CaZn2Al2 (P4/mmm)

This crystal was modelled from SrZn2Al2 (P4/mmm) by replacing Sr by Ca.

How was it computed?
The geometry is from r2SCAN (our DFT code, 500 eV cutoff) under symmetry constraints. Values from the hybrid HSE06 (our DFT code) follow a separate relaxation.

Computing times, on virtual CPUs of a shared AMD EPYC server
Method | k-points | One run
r2SCAN (our DFT code) | 9×9×7 | 26 s on 1 CPU
rSCAN (Quantum ESPRESSO) | 9×9×7 | not given
HSE06 (our DFT code) | 7×7×6 | 40 s on 2 CPUs
One run is the wall time to compute the 5-atom cell from scratch, at fixed geometry with those k-points, plus any analysis of its bands, orbitals and charges, which differs between methods.

The plasma energy is the unscreened one, from the bands' slopes on the Fermi surface, which was sampled on a fine grid of its own, and not on the k-mesh. It is not the plasmon's energy, which is shifted by transitions between bands. Among metals that have been measured, Drude fits to optical data mostly come within 10% of such values for simple and noble metals. They are up to about 40% lower for transition metals and their compounds, and lower still for strongly correlated ones. The mean over directions is a root mean square. The resistivity is only the part that phonons cause in a perfect, ordered crystal, by the Boltzmann equation with harmonic phonons and no thermal expansion. In tests, half of 74 compounds measured 1.1 to 2 times r2SCAN's value, or 1.2 to 2.1 times PBEsol's, in part from their defects. A quarter measured more, carbides often several times as much, and a few about a third less than was computed. The mean over directions is the inverse of the mean conductivity, and is near a polycrystal's value. HSE06 tends to make a metal's bands too wide and its moments too large, so a GGA is often nearer to measurement.

Where are the atoms?
The crystal is tetragonal (P4/mmm). Its primitive cell in fractional coordinates:
a, b, c = 4.09, 4.09, 5.682 Å; α, β, γ = 90°, 90°, 90°
Al 0 0.5 0.5
Al 0.5 0 0.5
Zn 0.5 0.5 0.2161
Zn 0.5 0.5 0.7839
Ca 0 0 0

What is known of its stability?
At 0 K, r2SCAN finds no imaginary vibration in a supercell of 90 atoms.

What does the calculation predict?
Method | Formation energy (eV/atom) | Volume per atom (Å³) | Resistivity from phonons at 300 K (mean over directions), in μΩ cm | Drude plasma energy (mean over directions), in eV
r2SCAN | −0.310 | 19.01 | 8.7 | 6.11
HSE06 | −0.249 | 19.51 | n/a | n/a

It has no band gap in r2SCAN. It has none in HSE06 either.

What has been measured?
A sample of this composition has been made, with a cell that fits I4/mmm (Cordier et al., 1984).